Relaxed structures: Ti2Cl3I3

In Ti2Cl3I3, every Ti atom was replaced by Cr, Co or Ru. Each began in the structure of Ti2Cl3I3, and the atoms and the lattice relaxed within its symmetry.

Ti2Cl3I3 (Amm2), spin-polarized, relaxed in rev-vdW-DF2 (VASP):
{"group": "Amm2", "cell": {"a": 5.945, "b": 11.662, "c": 6.931}, "sites": [["Cl", "2a", 0, 0, 0.2805], ["Cl", "4e", 0.5, 0.1398, 0.1621], ["I", "2b", 0.5, 0, 0.6675], ["I", "4d", 0, 0.1756, 0.8577], ["Ti", "4c", 0.2612, 0, 0.0062]]}

Cr2Cl3I3 (Amm2), held on the lattice of Ti2Cl3I3, spin-polarized, relaxed in rev-vdW-DF2 (VASP):
{"group": "Amm2", "cell": {"a": 5.945, "b": 11.661, "c": 6.932}, "sites": [["Cl", "2a", 0, 0, 0.2768], ["Cl", "4e", 0.5, 0.1366, 0.1485], ["Cr", "4c", 0.253, 0, 0.0142], ["I", "2b", 0.5, 0, 0.687], ["I", "4d", 0, 0.1658, 0.8554]]}
